Cubic TaCo2Sn from first principles

This crystal was modelled from TiCo2Sn (Fm-3m) by replacing Ti by Ta.

How was it computed?
PBEsol: plane-wave DFT (VASP), gave the structure
MACE-MPA-0: machine-learned potential, relaxed for itself
r2SCAN: meta-GGA DFT (VASP), relaxed for itself
LDA: plane-wave DFT (Quantum ESPRESSO), at the PBEsol geometry

Computing times, on virtual CPUs of a shared Intel Xeon server
Method | k-points | One run
PBEsol (VASP) | 10×10×10 | not given
LDA (Quantum ESPRESSO) | 10×10×10 | 5.1 min on 2 CPUs
r2SCAN (VASP) | 10×10×10 | not given
MACE-MPA-0 | n/a | under 1 s on 1 CPU
One run is the wall time to compute the 4-atom cell from scratch, at fixed geometry with those k-points, plus any analysis of its bands, orbitals and charges, which differs between methods.

A machine-learned potential finds that this structure, once disturbed, distorts and gains at least 15 meV per atom. The Fermi velocity is from interpolated bands, which at times puts it 10 to 20% too low. The density of states is a broadened average over interpolated bands, and can be 20% or more from the value at the Fermi level itself. Bulk TaCo2Sn was computed with parallel spins. At its relaxed geometry under PBEsol, the lower of two antiparallel starts ends about 20 meV per magnetic atom higher, and no other order was tried. A review of the runs doubts the spin moment per atom, density of states and mean Fermi velocity from LDA (Quantum ESPRESSO), as the smearing may have much effect on the result.

What does the calculation predict?
Property | PBEsol | MACE-MPA-0 | r2SCAN | LDA
Formation energy (eV/atom) | −0.176 | −0.143 | n/a | n/a
Spin moment per atom (μB) | 0.36 | n/a | 0.76 | 0.26
Volume per atom (Å³) | 14.03 | 14.29 | n/a | n/a
Density of states at E_F (states/eV per atom) | 1.11 | n/a | 0.39 | 1.21
Highest phonon at Γ (cm⁻¹) | 202 | 207 | n/a | n/a
Mean Fermi velocity (10⁵ m/s) | 1.7 | n/a | 3.1 | 1.8

It has no band gap in PBEsol, and the states at the Fermi level are mainly Co d.

What is known of its stability?
At 0 K, PBEsol finds it unstable against strain.

Where are the atoms?
The crystal is cubic (Fm-3m). Its primitive cell in extended XYZ format, in Å:
4
Lattice="0 3.0388 3.0388 3.0388 0 3.0388 3.0388 3.0388 0" pbc="T T T"
Ta 3.039 3.039 3.039
Co 1.519 1.519 1.519
Co 4.558 4.558 4.558
Sn 0 0 0